Relaxed structures: In3SbTe2

In In3SbTe2, every In atom was replaced by Ga or Y. Each began in the structure of In3SbTe2, and the atoms and the lattice relaxed within its symmetry.

In3SbTe2 (P-3m1), relaxed in optB86b-vdW (VASP):
{"group": "P-3m1", "cell": {"a": 4.377, "c": 10.66}, "sites": [["In", "1a", 0, 0, 0], ["In", "2d", "1/3", "2/3", 0.3446], ["Sb", "1b", 0, 0, 0.5], ["Te", "2d", "1/3", "2/3", 0.8299]]}

In3SbTe2 (P-3m1), relaxed in SCAN (VASP):
{"group": "P-3m1", "cell": {"a": 4.345, "c": 10.641}, "sites": [["In", "1a", 0, 0, 0], ["In", "2d", "1/3", "2/3", 0.3458], ["Sb", "1b", 0, 0, 0.5], ["Te", "2d", "1/3", "2/3", 0.8298]]}

In3SbTe2 (P-3m1), relaxed in rMS-RPBEl (VASP):
{"group": "P-3m1", "cell": {"a": 4.375, "c": 10.648}, "sites": [["In", "1a", 0, 0, 0], ["In", "2d", "1/3", "2/3", 0.3449], ["Sb", "1b", 0, 0, 0.5], ["Te", "2d", "1/3", "2/3", 0.83]]}

In3SbTe2 (P-3m1), relaxed in LDA (CP2K):
{"group": "P-3m1", "cell": {"a": 4.298, "c": 10.495}, "sites": [["In", "1a", 0, 0, 0], ["In", "2d", "1/3", "2/3", 0.3444], ["Sb", "1b", 0, 0, 0.5], ["Te", "2d", "1/3", "2/3", 0.831]]}

Ga3SbTe2 (P-3m1), relaxed in PBEsol (our DFT code):
{"group": "P-3m1", "cell": {"a": 4.056, "c": 10.083}, "sites": [["Ga", "1a", 0, 0, 0], ["Ga", "2d", "1/3", "2/3", 0.3414], ["Sb", "1b", 0, 0, 0.5], ["Te", "2d", "1/3", "2/3", 0.8323]]}

Ga3SbTe2 (P-3m1), relaxed in optB86b-vdW (VASP):
{"group": "P-3m1", "cell": {"a": 4.104, "c": 10.202}, "sites": [["Ga", "1a", 0, 0, 0], ["Ga", "2d", "1/3", "2/3", 0.3413], ["Sb", "1b", 0, 0, 0.5], ["Te", "2d", "1/3", "2/3", 0.8317]]}

Ga3SbTe2 (P-3m1), relaxed in SCAN (VASP):
{"group": "P-3m1", "cell": {"a": 4.08, "c": 10.137}, "sites": [["Ga", "1a", 0, 0, 0], ["Ga", "2d", "1/3", "2/3", 0.3406], ["Sb", "1b", 0, 0, 0.5], ["Te", "2d", "1/3", "2/3", 0.832]]}

Ga3SbTe2 (P-3m1), relaxed in rMS-RPBEl (VASP):
{"group": "P-3m1", "cell": {"a": 4.112, "c": 10.083}, "sites": [["Ga", "1a", 0, 0, 0], ["Ga", "2d", "1/3", "2/3", 0.3482], ["Sb", "1b", 0, 0, 0.5], ["Te", "2d", "1/3", "2/3", 0.8307]]}

Ga3SbTe2 (P-3m1), relaxed in LDA (CP2K):
{"group": "P-3m1", "cell": {"a": 4.042, "c": 10.024}, "sites": [["Ga", "1a", 0, 0, 0], ["Ga", "2d", "1/3", "2/3", 0.3419], ["Sb", "1b", 0, 0, 0.5], ["Te", "2d", "1/3", "2/3", 0.8323]]}

Y3SbTe2 (P-3m1), relaxed in PBEsol (our DFT code):
{"group": "P-3m1", "cell": {"a": 4.313, "c": 10.547}, "sites": [["Sb", "1b", 0, 0, 0.5], ["Te", "2d", "1/3", "2/3", 0.8328], ["Y", "1a", 0, 0, 0], ["Y", "2d", "1/3", "2/3", 0.3392]]}

Y3SbTe2 (P-3m1), relaxed in optB86b-vdW (VASP):
{"group": "P-3m1", "cell": {"a": 4.344, "c": 10.622}, "sites": [["Sb", "1b", 0, 0, 0.5], ["Te", "2d", "1/3", "2/3", 0.8328], ["Y", "1a", 0, 0, 0], ["Y", "2d", "1/3", "2/3", 0.3397]]}

Y3SbTe2 (P-3m1), relaxed in SCAN (VASP):
{"group": "P-3m1", "cell": {"a": 4.364, "c": 10.676}, "sites": [["Sb", "1b", 0, 0, 0.5], ["Te", "2d", "1/3", "2/3", 0.833], ["Y", "1a", 0, 0, 0], ["Y", "2d", "1/3", "2/3", 0.341]]}

Y3SbTe2 (P-3m1), relaxed in rMS-RPBEl (VASP):
{"group": "P-3m1", "cell": {"a": 4.377, "c": 10.705}, "sites": [["Sb", "1b", 0, 0, 0.5], ["Te", "2d", "1/3", "2/3", 0.8329], ["Y", "1a", 0, 0, 0], ["Y", "2d", "1/3", "2/3", 0.3407]]}

Y3SbTe2 (P-3m1), relaxed in LDA (CP2K):
{"group": "P-3m1", "cell": {"a": 4.276, "c": 10.442}, "sites": [["Sb", "1b", 0, 0, 0.5], ["Te", "2d", "1/3", "2/3", 0.8326], ["Y", "1a", 0, 0, 0], ["Y", "2d", "1/3", "2/3", 0.3397]]}

Y3SbTe2 (P-3m1), held on the lattice of In3SbTe2, relaxed in r2SCAN (our DFT code):
{"group": "P-3m1", "cell": {"a": 4.37, "c": 10.664}, "sites": [["Sb", "1b", 0, 0, 0.5], ["Te", "2d", "1/3", "2/3", 0.8331], ["Y", "1a", 0, 0, 0], ["Y", "2d", "1/3", "2/3", 0.3405]]}

Y3SbTe2 (P-3m1), held on the lattice of In3SbTe2, relaxed in PBEsol (our DFT code):
{"group": "P-3m1", "cell": {"a": 4.326, "c": 10.552}, "sites": [["Sb", "1b", 0, 0, 0.5], ["Te", "2d", "1/3", "2/3", 0.8328], ["Y", "1a", 0, 0, 0], ["Y", "2d", "1/3", "2/3", 0.3394]]}

Y3SbTe2 (P-3m1), held on the lattice of In3SbTe2, relaxed in optB86b-vdW (VASP):
{"group": "P-3m1", "cell": {"a": 4.377, "c": 10.661}, "sites": [["Sb", "1b", 0, 0, 0.5], ["Te", "2d", "1/3", "2/3", 0.8329], ["Y", "1a", 0, 0, 0], ["Y", "2d", "1/3", "2/3", 0.3401]]}

Y3SbTe2 (P-3m1), held on the lattice of In3SbTe2, relaxed in SCAN (VASP):
{"group": "P-3m1", "cell": {"a": 4.345, "c": 10.642}, "sites": [["Sb", "1b", 0, 0, 0.5], ["Te", "2d", "1/3", "2/3", 0.8329], ["Y", "1a", 0, 0, 0], ["Y", "2d", "1/3", "2/3", 0.3407]]}

Y3SbTe2 (P-3m1), held on the lattice of In3SbTe2, relaxed in rMS-RPBEl (VASP):
{"group": "P-3m1", "cell": {"a": 4.375, "c": 10.648}, "sites": [["Sb", "1b", 0, 0, 0.5], ["Te", "2d", "1/3", "2/3", 0.8329], ["Y", "1a", 0, 0, 0], ["Y", "2d", "1/3", "2/3", 0.3404]]}

Y3SbTe2 (P-3m1), held on the lattice of In3SbTe2, relaxed in LDA (CP2K):
{"group": "P-3m1", "cell": {"a": 4.298, "c": 10.495}, "sites": [["Sb", "1b", 0, 0, 0.5], ["Te", "2d", "1/3", "2/3", 0.8327], ["Y", "1a", 0, 0, 0], ["Y", "2d", "1/3", "2/3", 0.34]]}
